Relaxed structures: Bi2Te3

One point defect at a time was put into strained Bi2Te3: Te vacancy (6-fold site); Bi interstitial. The perfect cell has 35 atoms. Its lattice was held, and the atoms relaxed.

Bi2Te3 (R-3m), under -2.25% of biaxial strain in the (0001) plane, relaxed in PBE+D3(BJ) (Quantum ESPRESSO):
{"group": "R-3m", "cell": {"a": 4.285, "c": 30.898}, "sites": [["Bi", "6c", 0, 0, 0.4001], ["Te", "3a", 0, 0, 0], ["Te", "6c", 0, 0, 0.2088]]}

A neutral Te vacancy (6-fold site) in Bi2Te3 (R-3m), under -2.25% of biaxial strain in the (0001) plane, 35-atom cell, relaxed in PBE+D3(BJ) (Quantum ESPRESSO):
{"group": "R-3", "cell": {"a": 11.338, "c": 30.898}, "sites": [["Bi", "6c", 0, 0, 0.398], ["Bi", "18f", 0.0436, 0.8218, 0.0652], ["Bi", "18f", 0.0522, 0.812, 0.2665], ["Te", "6c", 0, 0, 0.2089], ["Te", "18f", 0.0361, 0.8011, 0.4556], ["Te", "18f", 0.0476, 0.8071, 0.8748], ["Te", "18f", 0.0512, 0.8085, 0.6671]]}

A neutral Bi interstitial in Bi2Te3 (R-3m), under -2.25% of biaxial strain in the (0001) plane, 35-atom cell, relaxed in PBE+D3(BJ) (Quantum ESPRESSO):
{"group": "R-3", "cell": {"a": 11.338, "c": 30.898}, "sites": [["Bi", "3b", 0, 0, 0.5], ["Bi", "6c", 0, 0, 0.3956], ["Bi", "18f", 0.031, 0.8066, 0.2679], ["Bi", "18f", 0.0467, 0.8141, 0.0658], ["Te", "3a", 0, 0, 0], ["Te", "6c", 0, 0, 0.2064], ["Te", "18f", 0.0413, 0.8026, 0.665], ["Te", "18f", 0.0468, 0.8108, 0.8749], ["Te", "18f", 0.0586, 0.7923, 0.4544]]}
